Relaxed structures: GaB2PAs2

In GaB2PAs2, every Ga atom was replaced by Al or In. Each began in the structure of GaB2PAs2, and the atoms and the lattice relaxed within its symmetry.

GaB2PAs2 (P3m1), relaxed in r2SCAN (VASP):
{"group": "P3m1", "cell": {"a": 3.536, "c": 8.76}, "sites": [["As", "1b", "1/3", "2/3", 0.3559], ["As", "1c", "2/3", "1/3", 0.6688], ["B", "1a", 0, 0, 0.746], ["B", "1c", "2/3", "1/3", 0.4321], ["Ga", "1b", "1/3", "2/3", 0.0778], ["P", "1a", 0, 0, 0.9694]]}

GaB2PAs2 (P3m1), relaxed in PBEsol (Quantum ESPRESSO):
{"group": "P3m1", "cell": {"a": 3.519, "c": 8.746}, "sites": [["As", "1b", "1/3", "2/3", 0.3568], ["As", "1c", "2/3", "1/3", 0.6688], ["B", "1a", 0, 0, 0.7452], ["B", "1c", "2/3", "1/3", 0.4322], ["Ga", "1b", "1/3", "2/3", 0.0786], ["P", "1a", 0, 0, 0.9683]]}

GaB2PAs2 (P3m1), relaxed in LDA (GPAW):
{"group": "P3m1", "cell": {"a": 3.504, "c": 8.716}, "sites": [["As", "1b", "1/3", "2/3", 0.3579], ["As", "1c", "2/3", "1/3", 0.6685], ["B", "1a", 0, 0, 0.7444], ["B", "1c", "2/3", "1/3", 0.4326], ["Ga", "1b", "1/3", "2/3", 0.0799], ["P", "1a", 0, 0, 0.9667]]}

GaB2PAs2 (P3m1), relaxed in r2SCAN+D3(BJ) (GPAW):
{"group": "P3m1", "cell": {"a": 3.526, "c": 8.757}, "sites": [["As", "1b", "1/3", "2/3", 0.3569], ["As", "1c", "2/3", "1/3", 0.6685], ["B", "1a", 0, 0, 0.7449], ["B", "1c", "2/3", "1/3", 0.4325], ["Ga", "1b", "1/3", "2/3", 0.0793], ["P", "1a", 0, 0, 0.9679]]}

AlB2PAs2 (P3m1), relaxed in r2SCAN (VASP):
{"group": "P3m1", "cell": {"a": 3.534, "c": 8.836}, "sites": [["Al", "1b", "1/3", "2/3", 0.0781], ["As", "1b", "1/3", "2/3", 0.3573], ["As", "1c", "2/3", "1/3", 0.6683], ["B", "1a", 0, 0, 0.7446], ["B", "1c", "2/3", "1/3", 0.434], ["P", "1a", 0, 0, 0.9676]]}

AlB2PAs2 (P3m1), relaxed in PBEsol (Quantum ESPRESSO):
{"group": "P3m1", "cell": {"a": 3.516, "c": 8.83}, "sites": [["Al", "1b", "1/3", "2/3", 0.0792], ["As", "1b", "1/3", "2/3", 0.3586], ["As", "1c", "2/3", "1/3", 0.6683], ["B", "1a", 0, 0, 0.7436], ["B", "1c", "2/3", "1/3", 0.4343], ["P", "1a", 0, 0, 0.9659]]}

InB2PAs2 (P3m1), relaxed in r2SCAN (VASP):
{"group": "P3m1", "cell": {"a": 3.62, "c": 9.175}, "sites": [["As", "1b", "1/3", "2/3", 0.3693], ["As", "1c", "2/3", "1/3", 0.6665], ["B", "1a", 0, 0, 0.7391], ["B", "1c", "2/3", "1/3", 0.4407], ["In", "1b", "1/3", "2/3", 0.0838], ["P", "1a", 0, 0, 0.9506]]}

InB2PAs2 (P3m1), relaxed in PBEsol (Quantum ESPRESSO):
{"group": "P3m1", "cell": {"a": 3.585, "c": 9.185}, "sites": [["As", "1b", "1/3", "2/3", 0.3708], ["As", "1c", "2/3", "1/3", 0.6661], ["B", "1a", 0, 0, 0.7378], ["B", "1c", "2/3", "1/3", 0.4408], ["In", "1b", "1/3", "2/3", 0.0859], ["P", "1a", 0, 0, 0.9486]]}

InB2PAs2 (P3m1), relaxed in LDA (GPAW):
{"group": "P3m1", "cell": {"a": 3.556, "c": 9.105}, "sites": [["As", "1b", "1/3", "2/3", 0.3701], ["As", "1c", "2/3", "1/3", 0.6661], ["B", "1a", 0, 0, 0.7381], ["B", "1c", "2/3", "1/3", 0.4402], ["In", "1b", "1/3", "2/3", 0.0863], ["P", "1a", 0, 0, 0.9493]]}

InB2PAs2 (P3m1), relaxed in r2SCAN+D3(BJ) (GPAW):
{"group": "P3m1", "cell": {"a": 3.597, "c": 9.149}, "sites": [["As", "1b", "1/3", "2/3", 0.3694], ["As", "1c", "2/3", "1/3", 0.6663], ["B", "1a", 0, 0, 0.7385], ["B", "1c", "2/3", "1/3", 0.4405], ["In", "1b", "1/3", "2/3", 0.0849], ["P", "1a", 0, 0, 0.9504]]}

InB2PAs2 (P3m1), held on the lattice of GaB2PAs2, relaxed in r2SCAN (VASP):
{"group": "P3m1", "cell": {"a": 3.536, "c": 8.759}, "sites": [["As", "1b", "1/3", "2/3", 0.3709], ["As", "1c", "2/3", "1/3", 0.6671], ["B", "1a", 0, 0, 0.7361], ["B", "1c", "2/3", "1/3", 0.4381], ["In", "1b", "1/3", "2/3", 0.0867], ["P", "1a", 0, 0, 0.9512]]}

InB2PAs2 (P3m1), held on the lattice of GaB2PAs2, relaxed in PBEsol (Quantum ESPRESSO):
{"group": "P3m1", "cell": {"a": 3.519, "c": 8.744}, "sites": [["As", "1b", "1/3", "2/3", 0.3727], ["As", "1c", "2/3", "1/3", 0.667], ["B", "1a", 0, 0, 0.7345], ["B", "1c", "2/3", "1/3", 0.4377], ["In", "1b", "1/3", "2/3", 0.0884], ["P", "1a", 0, 0, 0.9498]]}
